Computed properties of C4H15B11Br6Sn (P-1)

This crystal was built from C4H15B11Br6Si (P-1) by replacing Si by Sn.

How was it computed?
Structure relaxed by HSE06+D3 in the program VASP. Relaxed separately: r2SCAN+D3(BJ) (our DFT code).

Computing times, on virtual CPUs of a shared AMD EPYC server
Method | k-points | One run
HSE06+D3 (VASP) | 2×2×2 | not given
r2SCAN+D3(BJ) (our DFT code) | 3×2×2 | 2 min on 2 CPUs
mTASK (VASP) | 3×2×2 | not given
r2SCAN+rVV10 (our DFT code) | 3×2×2 | 1.8 min on 4 CPUs
DD-RSH-CAM (our DFT code) | 2×1×1 | 92 s on 2 CPUs
One run is the wall time to compute the 74-atom cell from scratch, at fixed geometry with those k-points, plus any analysis of its bands, orbitals and charges, which differs between methods. One run of DD-RSH-CAM (our DFT code) leaves out the run for its permittivity. Semilocal runs correct the energies, forces and stresses of HSE06+D3 (VASP) for a coarse k-mesh, and a single run's time leaves them out.

The formation energy's elemental references include the Br2 molecule and diamond-cubic C. HSE06+D3 (VASP): In tests on layered crystals, this functional mostly had a layer's own lattice within 1%, but put the layers 2 to 3% too far apart. The HSE06+D3 k-mesh is coarse, which can put its gap about 0.05 eV off.

Where are the atoms?
The crystal is triclinic (P-1). Its primitive cell in extended XYZ format, in Å:
74
Lattice="7.6862 0.1818 -0.0227 3.2589 10.268 -0.089 0.2913 1.3988 13.0709" pbc="T T T"
H 0.459 1.205 3.382
H 10.777 10.644 9.578
H 6.366 0.558 1.114
H 4.87 11.29 11.845
H 5.601 4.392 12.929
H 5.636 7.456 0.03
H 6.407 5.314 1.273
H 4.83 6.535 11.687
H 8.168 4.327 3.438
H 3.068 7.522 9.521
H 7.857 2.934 1.047
H 3.379 8.915 11.912
H 8.291 6.905 0.967
H 2.945 4.943 11.993
H 7.972 8.631 1.219
H 3.265 3.218 11.74
H 7.175 7.42 2.251
H 4.062 4.429 10.708
H 4.447 7.727 2.162
H 6.79 4.121 10.797
H 4.28 9.005 3.379
H 6.956 2.844 9.58
H 3.599 9.24 1.749
H 7.637 2.608 11.21
H 2.053 5.585 4.87
H 9.184 6.263 8.089
H 8.361 6.826 5.248
H 2.876 5.022 7.712
H 2.338 7.099 5.752
H 8.898 4.75 7.207
B 7.161 1.989 3.121
B 4.075 9.859 9.838
B 6.099 1.494 1.787
B 5.137 10.354 11.172
B 5.459 2.953 1.028
B 5.778 8.896 11.931
B 6.123 4.347 1.886
B 5.114 7.502 11.073
B 7.173 3.753 3.175
B 4.064 8.095 9.784
B 5.523 1.45 3.447
B 5.713 10.398 9.512
B 4.453 2.031 2.155
B 6.784 9.817 10.805
B 4.48 3.811 2.224
B 6.757 8.038 10.735
B 5.544 4.314 3.558
B 5.692 7.535 9.401
B 6.191 2.841 4.327
B 5.046 9.008 8.632
B 4.492 2.873 3.742
B 6.744 8.975 9.217
C 7.008 2.916 1.715
C 4.229 8.933 11.244
C 8.088 7.669 1.714
C 3.148 4.179 11.245
C 3.797 8.516 2.536
C 7.439 3.332 10.423
C 9.413 6.798 4.969
C 1.823 5.05 7.99
Sn 9.66 7.807 3.13
Sn 1.576 4.042 9.829
Br 8.42 10.05 4.351
Br 2.817 1.799 8.608
Br 2.913 0.997 1.568
Br 8.323 10.852 11.391
Br 2.932 4.882 1.636
Br 8.304 6.967 11.324
Br 5.307 5.945 4.587
Br 5.93 5.903 8.373
Br 6.64 2.734 6.215
Br 4.596 9.115 6.744
Br 2.981 2.797 4.95
Br 8.255 9.051 8.009

What does the calculation predict?
Method | Band gap (eV) | Formation energy (eV/atom) | Volume per atom (Å³) | Harmonic-mean electron mass (m_e)
HSE06+D3 | 4.90 | n/a | 13.85 | 0.925
r2SCAN+D3(BJ) | 4.10 | −0.334 | 13.48 | 0.957

In HSE06+D3 the gap is direct; the valence edge is mainly Br p and B p. The hybrid DD-RSH-CAM in our DFT code disagrees on the band gap, giving 6.56 eV. GLLB-SC in the program GPAW has no result, as it didn't converge within the allowed steps.

What is known of its stability?
At 0 K, rVV10 in our DFT code finds no imaginary vibration at the zone centre.